Crystal record: V2WCN2 (P3m1)

This crystal was built from Nb2WCN2 (P3m1; itself made from NbN by substitution) by replacing Nb by V.

Method
The geometry is from PBEsol (420 eV cutoff) under symmetry constraints. Values from the machine-learned potential PET-MAD-S 1.6 follow a separate relaxation.

Computing times, on virtual CPUs of a shared Intel Xeon (Granite Rapids) server
Method | k-points | One run
PBEsol | 14×14×4 | 36 s on 1 CPU
r2SCAN | 14×14×4 | 29 s on 1 CPU
PET-MAD-S 1.6 | n/a | under 1 s on 1 CPU
One run is the wall time to compute the 6-atom cell from scratch, at fixed geometry with those k-points, plus any analysis of its bands, orbitals and charges, which differs between methods.

The formation energy's elemental references include diamond-cubic C. The plasma energy is the unscreened one, from the bands' slopes on the Fermi surface, which was sampled on a fine grid of its own, and not on the k-mesh. It is not the plasmon's energy, which is shifted by transitions between bands. Among metals that have been measured, Drude fits to optical data mostly come within 10% of such values for simple and noble metals. They are up to about 40% lower for transition metals and their compounds, and lower still for strongly correlated ones. The mean over directions is a root mean square, and can be far from the value in any one direction: here the values in the basal plane and along c differ by a factor of up to 1.8. Spin-orbit coupling can matter with W: in tests on metals with 5d elements, it lowered the plasma energy by 5% typically and 17% at most. The product ρλ of resistivity and mean free path follows from the Fermi surface alone, which was sampled on a fine grid of its own, and not on the k-mesh. It assumes one mean free path λ for all electrons, and gives neither ρ nor λ by itself. The smaller it is, the less resistivity a thin film's or wire's surfaces add. As a guide to real films it is rough: among metals that have been measured, fits to resistivity against thickness match it for some, and are larger for most, at times tenfold. The mean over directions is a harmonic one, and can be far from the value in any one direction: here the values in the basal plane and along c differ by a factor of up to 2.7. Spin-orbit coupling can matter with W: in tests on W and Pt, it raised ρλ by 10 to 25%.

Structure
The crystal is trigonal (P3m1). Its primitive cell in fractional coordinates:
a, b, c = 2.792, 2.792, 8.082 Å; α, β, γ = 90°, 90°, 120°
C 0.6667 0.3333 0.3392
N 0.6667 0.3333 0.9913
N 0.6667 0.3333 0.6695
V 0 0 0.5057
V 0 0 0.8274
W 0 0 0.1669

Stability
At 0 K, PBEsol finds no imaginary vibration in a supercell of 108 atoms.

Properties
Method | Formation energy (eV/atom) | Volume per atom (Å³) | Drude plasma energy (mean over directions), in eV | Resistivity times mean free path, ρλ (mean over directions), in 10⁻¹⁶ Ω m²
PBEsol | −0.892 | 9.09 | 2.07 | 29.0
PET-MAD-S 1.6 | −0.889 | 9.26 | n/a | n/a

It has no band gap in PBEsol, and the states at the Fermi level are mainly V d. r2SCAN in a DFT program disagrees on the resistivity times mean free path, ρλ (mean over directions), giving 37.9 × 10⁻¹⁶ Ω m².